Relaxed structures: In2Ga3PAs4

Films of In2Ga3PAs4 with (11-20) faces were cut to different thicknesses. Each has the bulk's composition, and bare surfaces. Indices refer to the conventional cell of the ordered crystal (R3m). The in-plane lattice was held at the bulk's, and all atoms relaxed.

In2Ga3PAs4 (R3m), relaxed in r2SCAN (VASP):
{"group": "R3m", "cell": {"a": 4.103, "c": 50.366}, "sites": [["As", "3a", 0, 0, 0.0519], ["As", "3a", 0, 0, 0.2526], ["As", "3a", 0, 0, 0.4496], ["As", "3a", 0, 0, 0.847], ["Ga", "3a", 0, 0, 0.4009], ["Ga", "3a", 0, 0, 0.6015], ["Ga", "3a", 0, 0, 0.7985], ["In", "3a", 0, 0, 0.2003], ["In", "3a", 0, 0, 0.9994], ["P", "3a", 0, 0, 0.6483]]}

The (11-20) surface of In2Ga3PAs4 (R3m), 4.1 Å film, relaxed in r2SCAN (VASP):
20
Lattice="16.9558 0.001 0 -0.9935 7.0376 0 0 0 15.0476" pbc="T T F"
As 7.26 4.493 6.092
As 11.083 0.257 6.34
As 4.039 1.512 6.308
As 14.014 2.96 6.323
P 0.275 5.834 6.258
In 6.374 2.302 7.217
In 16.351 3.698 7.249
Ga 9.344 5.126 7.167
Ga 2.313 6.403 7.213
Ga 13.245 0.851 7.268
In 16.848 0.179 7.798
Ga 2.81 2.884 7.834
Ga 12.748 4.37 7.779
In 5.878 5.821 7.831
Ga 9.841 1.607 7.881
As 10.586 3.776 8.708
As 3.542 5.031 8.739
As 13.517 6.479 8.725
P 0.772 2.315 8.789
As 7.757 0.974 8.955

The (11-20) surface of In2Ga3PAs4 (R3m), 4.1 Å film, relaxed in PBEsol (VASP):
20
Lattice="16.9137 0 0 -0.9915 7.0232 0 0 0 15.0476" pbc="T T F"
As 7.247 4.475 6.09
As 11.064 0.24 6.319
As 4.029 1.514 6.294
As 13.983 2.946 6.302
P 0.269 5.834 6.251
In 6.351 2.299 7.234
Ga 9.324 5.106 7.186
Ga 2.301 6.401 7.225
Ga 13.215 0.844 7.277
In 16.305 3.7 7.251
In 16.801 0.189 7.797
Ga 2.796 2.89 7.822
Ga 12.719 4.356 7.771
In 5.856 5.81 7.813
Ga 9.82 1.595 7.861
As 10.569 3.752 8.729
As 13.487 6.458 8.746
P 0.764 2.322 8.797
As 3.533 5.025 8.754
As 7.742 0.963 8.958

The (11-20) surface of In2Ga3PAs4 (R3m), 6.1 Å film, relaxed in r2SCAN (VASP):
30
Lattice="16.9558 0.001 0 -0.9935 7.0376 0 0 0 17.0953" pbc="T T F"
As 7.118 4.68 6.119
As 10.982 0.353 6.332
As 3.826 1.723 6.316
As 13.822 3.143 6.319
P 0.12 6.01 6.256
In 6.354 2.268 6.745
In 16.345 3.666 6.808
Ga 13.274 0.855 6.934
Ga 9.375 5.094 6.892
Ga 2.294 6.461 6.908
As 7.75 0.963 8.548
Ga 10.205 1.242 8.548
P 0.717 2.349 8.548
Ga 3.09 2.608 8.548
As 10.593 3.726 8.548
Ga 13.069 4.03 8.548
As 3.54 5.089 8.548
In 6.203 5.437 8.548
As 13.535 6.506 8.548
In -0.776 6.882 8.548
Ga 13.274 0.855 10.161
Ga 9.375 5.094 10.203
Ga 2.294 6.461 10.187
In 16.345 3.666 10.288
In 6.354 2.268 10.35
As 10.982 0.353 10.763
As 3.826 1.723 10.779
As 13.822 3.143 10.777
P 0.12 6.01 10.839
As 7.118 4.68 10.976

The (11-20) surface of In2Ga3PAs4 (R3m), 6.1 Å film, relaxed in PBEsol (VASP):
30
Lattice="16.9137 0 0 -0.9915 7.0232 0 0 0 17.0953" pbc="T T F"
As 7.09 4.682 6.117
As 10.951 0.355 6.323
As 3.805 1.723 6.311
As 13.783 3.138 6.311
P 0.112 6.01 6.253
In 6.327 2.275 6.768
In 16.298 3.671 6.829
Ga 13.246 0.846 6.947
Ga 9.347 5.084 6.908
Ga 2.286 6.446 6.927
As 7.74 0.96 8.548
Ga 10.203 1.225 8.548
P 0.717 2.344 8.548
Ga 3.09 2.584 8.548
As 10.576 3.708 8.548
Ga 13.053 4 8.548
As 3.539 5.063 8.548
In 6.197 5.419 8.548
As 13.515 6.477 8.548
In -0.759 6.863 8.548
Ga 13.246 0.846 10.148
Ga 9.347 5.084 10.187
Ga 2.286 6.446 10.168
In 6.327 2.275 10.328
In 16.298 3.671 10.266
As 10.951 0.355 10.772
As 3.805 1.723 10.785
As 13.783 3.138 10.785
P 0.112 6.01 10.842
As 7.09 4.682 10.978

The (11-20) surface of In2Ga3PAs4 (R3m), 8.2 Å film, relaxed in r2SCAN (VASP):
40
Lattice="16.9558 0.001 0 -0.9935 7.0376 0 0 0 19.1429" pbc="T T F"
As 7.158 4.659 6.017
P 0.111 6.009 6.209
As 10.969 0.361 6.348
As 3.814 1.733 6.322
As 13.834 3.129 6.329
In 6.318 2.33 6.843
In 16.318 3.718 6.943
Ga 9.34 5.128 6.983
Ga 2.238 6.499 6.992
Ga 13.227 0.884 7.056
In 6.108 5.525 8.301
Ga 13.012 4.096 8.45
In -0.859 6.957 8.381
Ga 10.12 1.319 8.463
Ga 3.035 2.689 8.464
As 7.687 1.011 8.608
P 0.686 2.39 8.621
As 10.562 3.773 8.603
As 3.489 5.146 8.584
As 13.481 6.547 8.615
As 11.058 0.255 10.54
As 13.978 3.028 10.528
As 7.19 4.529 10.535
P 0.189 5.909 10.522
As 3.985 1.627 10.559
Ga 13.509 0.577 10.693
Ga 9.624 4.838 10.68
Ga 2.538 6.208 10.679
In 6.605 2.006 10.842
In -0.362 3.438 10.762
Ga 12.73 4.403 12.087
In 16.814 0.199 12.2
Ga 9.837 1.609 12.16
Ga 2.735 2.981 12.151
In 5.822 5.849 12.3
As 10.472 3.88 12.795
As 3.318 5.252 12.821
As 13.337 6.648 12.814
P 0.608 2.49 12.934
As 7.655 1.14 13.126

The (11-20) surface of In2Ga3PAs4 (R3m), 8.2 Å film, relaxed in PBEsol (VASP):
40
Lattice="16.9137 0 0 -0.9915 7.0232 0 0 0 19.1429" pbc="T T F"
As 7.132 4.653 6.011
P 0.106 5.995 6.212
As 10.935 0.367 6.34
As 3.8 1.718 6.317
As 13.799 3.134 6.324
In 6.29 2.338 6.874
In 16.271 3.716 6.978
Ga 9.308 5.122 6.999
Ga 2.229 6.474 7.02
Ga 13.189 0.895 7.076
In 6.096 5.515 8.296
In -0.85 6.937 8.386
Ga 10.101 1.318 8.463
Ga 3.038 2.665 8.465
Ga 12.986 4.09 8.451
As 7.669 1.01 8.621
P 0.692 2.377 8.631
As 10.538 3.767 8.611
As 3.489 5.117 8.595
As 13.453 6.536 8.624
As 11.034 0.255 10.532
As 3.985 1.606 10.548
As 13.948 3.024 10.519
As 7.173 4.522 10.522
P 0.196 5.889 10.512
Ga 13.482 0.579 10.692
Ga 9.605 4.83 10.68
Ga 2.542 6.177 10.678
In 6.592 2.003 10.847
In -0.354 3.425 10.757
Ga 9.804 1.61 12.144
Ga 2.725 2.962 12.123
Ga 12.693 4.406 12.067
In 16.767 0.205 12.164
In 5.794 5.849 12.269
As 10.439 3.879 12.803
As 3.304 5.229 12.826
As 13.303 6.645 12.819
P 0.602 2.484 12.931
As 7.628 1.141 13.132
